Computed properties of CdZn4S3Se2 (I-4m2)

The starting structure is that of ZnS (F-43m), with 1/5 of the Zn replaced by Cd and 2/5 of the S replaced by Se in one ordered arrangement.

Method
The geometry is from PBEsol (VASP, 450 eV cutoff) under symmetry constraints. Single-point runs followed with the hybrid HSE06 (VASP). Values from the machine-learned potential PET-MAD-S 1.6 follow a separate relaxation.

Computing times, on virtual CPUs of a shared Intel Xeon server
Method | k-points | One run
PBEsol (VASP) | 6×6×6 | 3.1 min on 1 CPU
r2SCAN (VASP) | 6×6×6 | 2.9 min on 6 CPUs
MGGAC (VASP) | 6×6×6 | 3.2 min on 4 CPUs
DD-r2SCANH (VASP) | 3×3×3 | 8.1 min on 4 CPUs
HSE06 (VASP) | 3×3×3 | 5.1 min on 6 CPUs
PET-MAD-S 1.6 | n/a | under 1 s on 1 CPU
One run is the wall time to compute the 10-atom cell from scratch, at fixed geometry with those k-points, plus any analysis of its bands, orbitals and charges, which differs between methods. One run of DD-r2SCANH (VASP) leaves out the run for its permittivity.

The formation energy's elemental references include the S8 molecule.

Structure
The crystal is tetragonal (I-4m2). Its primitive cell in JSON:
{"lattice_angstrom": [[0.0, -3.9165, 0.0], [-3.9165, 0.0, 0.0], [1.9583, -1.9583, -13.9937]], "species": ["S", "S", "S", "Zn", "Zn", "Zn", "Zn", "Se", "Se", "Cd"], "fractional": [[0.1582, 0.3418, 0.6835], [0.75, 0.75, 0.5], [0.3418, 0.1582, 0.3165], [0.6122, 0.3878, 0.7755], [0.2042, 0.7958, 0.5916], [0.7958, 0.2042, 0.4084], [0.3878, 0.6122, 0.2245], [0.9388, 0.5612, 0.1224], [0.5612, 0.9388, 0.8776], [0.0, 0.0, 0.0]]}

Properties
Band gap (eV): PBEsol gives 1.29, HSE06 gives 2.54
Formation energy (eV/atom): PBEsol gives −0.709, PET-MAD-S 1.6 gives −0.917
Volume per atom (Å³): PBEsol gives 21.47, PET-MAD-S 1.6 gives 21.84
Bulk modulus (GPa): PBEsol gives 70, PET-MAD-S 1.6 gives 66

In PBEsol the gap is direct; the valence edge is mainly Se p and S p.

Stability
At 0 K, PBEsol finds no imaginary vibration at the zone centre.